Relaxed structures: AlCl3

Hydrostatic pressure was applied to AlCl3. The atoms and the lattice relaxed at each pressure.

AlCl3 (R-3), relaxed in optB88-vdW (VASP):
{"group": "R-3", "cell": {"a": 5.946, "c": 17.292}, "sites": [["Al", "6c", 0, 0, 0.1665], ["Cl", "18f", 0.0005, 0.6448, 0.4229]]}

AlCl3 (R-3), relaxed in vdW-DF2 (VASP):
{"group": "R-3", "cell": {"a": 6.066, "c": 17.604}, "sites": [["Al", "6c", 0, 0, 0.1666], ["Cl", "18f", 0.0005, 0.6419, 0.4235]]}

AlCl3 (R-3), relaxed in r2SCAN+rVV10 (VASP):
{"group": "R-3", "cell": {"a": 5.906, "c": 17.314}, "sites": [["Al", "6c", 0, 0, 0.1666], ["Cl", "18f", 0.0004, 0.3565, 0.4236]]}

AlCl3 (R-3), at 1.5 GPa, relaxed in HSE06+D3 (VASP):
{"group": "R-3", "cell": {"a": 5.872, "c": 17.123}, "sites": [["Al", "6c", 0, 0, 0.1666], ["Cl", "18f", 0.0005, 0.6441, 0.4231]]}

AlCl3 (R-3), at 1.5 GPa, relaxed in rVV10 (our DFT code):
{"group": "R-3", "cell": {"a": 5.91, "c": 16.774}, "sites": [["Al", "6c", 0, 0, 0.1664], ["Cl", "18f", 0.0009, 0.3525, 0.4205]]}

AlCl3 (R-3), at 1.5 GPa, relaxed in r2SCAN+D3(BJ) (our DFT code):
{"group": "R-3", "cell": {"a": 5.856, "c": 16.833}, "sites": [["Al", "6c", 0, 0, 0.1665], ["Cl", "18f", 0.0007, 0.6471, 0.4216]]}

AlCl3 (R-3), at 1.5 GPa, relaxed in vdW-DF2 (VASP):
{"group": "R-3", "cell": {"a": 5.993, "c": 17.018}, "sites": [["Al", "6c", 0, 0, 0.1665], ["Cl", "18f", 0.0008, 0.3544, 0.4212]]}

AlCl3 (R-3), at 1.5 GPa, relaxed in LDA (CP2K):
{"group": "R-3", "cell": {"a": 5.774, "c": 16.378}, "sites": [["Al", "6c", 0, 0, 0.1664], ["Cl", "18f", 0.0009, 0.6504, 0.4197]]}

AlCl3 (R-3), at 3 GPa, relaxed in HSE06+D3 (VASP):
{"group": "R-3", "cell": {"a": 5.813, "c": 16.647}, "sites": [["Al", "6c", 0, 0, 0.1665], ["Cl", "18f", 0.0007, 0.6478, 0.4211]]}

AlCl3 (R-3), at 3 GPa, relaxed in rVV10 (our DFT code):
{"group": "R-3", "cell": {"a": 5.852, "c": 16.436}, "sites": [["Al", "6c", 0, 0, 0.1663], ["Cl", "18f", 0.0011, 0.3492, 0.4191]]}

AlCl3 (R-3), at 3 GPa, relaxed in vdW-DF2 (VASP):
{"group": "R-3", "cell": {"a": 5.933, "c": 16.666}, "sites": [["Al", "6c", 0, 0, 0.1664], ["Cl", "18f", 0.001, 0.3511, 0.4198]]}

AlCl3 (R-3), at 3 GPa, relaxed in LDA (CP2K):
{"group": "R-3", "cell": {"a": 5.721, "c": 16.071}, "sites": [["Al", "6c", 0, 0, 0.1663], ["Cl", "18f", 0.0011, 0.6538, 0.4184]]}

AlCl3 (R-3), at 4.5 GPa, relaxed in HSE06+D3 (VASP):
{"group": "R-3", "cell": {"a": 5.761, "c": 16.331}, "sites": [["Al", "6c", 0, 0, 0.1664], ["Cl", "18f", 0.0009, 0.35, 0.4198]]}

AlCl3 (R-3), at 4.5 GPa, relaxed in rVV10 (our DFT code):
{"group": "R-3", "cell": {"a": 5.802, "c": 16.193}, "sites": [["Al", "6c", 0, 0, 0.1663], ["Cl", "18f", 0.0013, 0.6548, 0.4181]]}

AlCl3 (R-3), at 4.5 GPa, relaxed in r2SCAN+D3(BJ) (our DFT code):
{"group": "R-3", "cell": {"a": 5.753, "c": 16.199}, "sites": [["Al", "6c", 0, 0, 0.1663], ["Cl", "18f", 0.0011, 0.6533, 0.419]]}

AlCl3 (R-3), at 4.5 GPa, relaxed in vdW-DF2 (VASP):
{"group": "R-3", "cell": {"a": 5.88, "c": 16.406}, "sites": [["Al", "6c", 0, 0, 0.1663], ["Cl", "18f", 0.0012, 0.3484, 0.4188]]}

AlCl3 (R-3), at 4.5 GPa, relaxed in LDA (CP2K):
{"group": "R-3", "cell": {"a": 5.674, "c": 15.846}, "sites": [["Al", "6c", 0, 0, 0.1663], ["Cl", "18f", 0.0013, 0.3447, 0.4175]]}

AlCl3 (R-3), at 6 GPa, relaxed in HSE06+D3 (VASP):
{"group": "R-3", "cell": {"a": 5.715, "c": 16.093}, "sites": [["Al", "6c", 0, 0, 0.1663], ["Cl", "18f", 0.0011, 0.6537, 0.4188]]}

AlCl3 (R-3), at 6 GPa, relaxed in rVV10 (our DFT code):
{"group": "R-3", "cell": {"a": 5.758, "c": 16.002}, "sites": [["Al", "6c", 0, 0, 0.1662], ["Cl", "18f", 0.0014, 0.3442, 0.4174]]}

AlCl3 (R-3), at 6 GPa, relaxed in r2SCAN+D3(BJ) (our DFT code):
{"group": "R-3", "cell": {"a": 5.71, "c": 15.995}, "sites": [["Al", "6c", 0, 0, 0.1663], ["Cl", "18f", 0.0012, 0.6557, 0.4182]]}

AlCl3 (R-3), at 6 GPa, relaxed in optB88-vdW (VASP):
{"group": "R-3", "cell": {"a": 5.729, "c": 15.979}, "sites": [["Al", "6c", 0, 0, 0.1662], ["Cl", "18f", 0.0013, 0.6576, 0.4176]]}

AlCl3 (R-3), at 6 GPa, relaxed in vdW-DF2 (VASP):
{"group": "R-3", "cell": {"a": 5.833, "c": 16.203}, "sites": [["Al", "6c", 0, 0, 0.1663], ["Cl", "18f", 0.0013, 0.3461, 0.418]]}

AlCl3 (R-3), at 6 GPa, relaxed in r2SCAN+rVV10 (VASP):
{"group": "R-3", "cell": {"a": 5.701, "c": 15.964}, "sites": [["Al", "6c", 0, 0, 0.1663], ["Cl", "18f", 0.0012, 0.345, 0.418]]}

AlCl3 (R-3), at 6 GPa, relaxed in LDA (CP2K):
{"group": "R-3", "cell": {"a": 5.633, "c": 15.673}, "sites": [["Al", "6c", 0, 0, 0.1662], ["Cl", "18f", 0.0014, 0.3424, 0.4167]]}
